Relaxed structures: Cd2SSe

In Cd2SSe, every Cd atom was replaced by Mg, Zn or Hg. Each began in the structure of Cd2SSe, and the atoms and the lattice relaxed within its symmetry.

Cd2SSe (P-4m2), relaxed in revPBE+D3(BJ) (CP2K):
{"group": "P-4m2", "cell": {"a": 4.234, "c": 5.978}, "sites": [["Cd", "2g", 0, 0.5, 0.2619], ["S", "1c", 0.5, 0.5, 0.5], ["Se", "1a", 0, 0, 0]]}

Mg2SSe (P-4m2), relaxed in AM05 (VASP):
{"group": "P-4m2", "cell": {"a": 4.111, "c": 5.803}, "sites": [["Mg", "2g", 0, 0.5, 0.2631], ["S", "1c", 0.5, 0.5, 0.5], ["Se", "1a", 0, 0, 0]]}

Mg2SSe (P-4m2), relaxed in r2SCAN+D3(BJ) (VASP):
{"group": "P-4m2", "cell": {"a": 4.079, "c": 5.756}, "sites": [["Mg", "2g", 0, 0.5, 0.2629], ["S", "1c", 0.5, 0.5, 0.5], ["Se", "1a", 0, 0, 0]]}

Zn2SSe (P-4m2), relaxed in AM05 (VASP):
{"group": "P-4m2", "cell": {"a": 3.898, "c": 5.511}, "sites": [["S", "1c", 0.5, 0.5, 0.5], ["Se", "1a", 0, 0, 0], ["Zn", "2g", 0, 0.5, 0.2634]]}

Zn2SSe (P-4m2), relaxed in r2SCAN+D3(BJ) (VASP):
{"group": "P-4m2", "cell": {"a": 3.886, "c": 5.5}, "sites": [["S", "1c", 0.5, 0.5, 0.5], ["Se", "1a", 0, 0, 0], ["Zn", "2g", 0, 0.5, 0.263]]}

Zn2SSe (P-4m2), relaxed in revPBE+D3(BJ) (CP2K):
{"group": "P-4m2", "cell": {"a": 3.885, "c": 5.491}, "sites": [["S", "1c", 0.5, 0.5, 0.5], ["Se", "1a", 0, 0, 0], ["Zn", "2g", 0, 0.5, 0.264]]}

Hg2SSe (P-4m2), relaxed in AM05 (VASP):
{"group": "P-4m2", "cell": {"a": 4.267, "c": 6.042}, "sites": [["Hg", "2g", 0, 0.5, 0.2621], ["S", "1c", 0.5, 0.5, 0.5], ["Se", "1a", 0, 0, 0]]}

Hg2SSe (P-4m2), relaxed in r2SCAN+D3(BJ) (VASP):
{"group": "P-4m2", "cell": {"a": 4.265, "c": 6.036}, "sites": [["Hg", "2g", 0, 0.5, 0.2622], ["S", "1c", 0.5, 0.5, 0.5], ["Se", "1a", 0, 0, 0]]}

Hg2SSe (P-4m2), relaxed in revPBE+D3(BJ) (CP2K):
{"group": "P-4m2", "cell": {"a": 4.267, "c": 6.039}, "sites": [["Hg", "2g", 0, 0.5, 0.2623], ["S", "1c", 0.5, 0.5, 0.5], ["Se", "1a", 0, 0, 0]]}

Hg2SSe (P-4m2), held on the lattice of Cd2SSe, relaxed in AM05 (VASP):
{"group": "P-4m2", "cell": {"a": 4.229, "c": 5.982}, "sites": [["Hg", "2g", 0, 0.5, 0.2625], ["S", "1c", 0.5, 0.5, 0.5], ["Se", "1a", 0, 0, 0]]}

Hg2SSe (P-4m2), held on the lattice of Cd2SSe, relaxed in r2SCAN+D3(BJ) (VASP):
{"group": "P-4m2", "cell": {"a": 4.229, "c": 5.975}, "sites": [["Hg", "2g", 0, 0.5, 0.2626], ["S", "1c", 0.5, 0.5, 0.5], ["Se", "1a", 0, 0, 0]]}

Hg2SSe (P-4m2), held on the lattice of Cd2SSe, relaxed in revPBE+D3(BJ) (CP2K):
{"group": "P-4m2", "cell": {"a": 4.233, "c": 5.979}, "sites": [["Hg", "2g", 0, 0.5, 0.2625], ["S", "1c", 0.5, 0.5, 0.5], ["Se", "1a", 0, 0, 0]]}
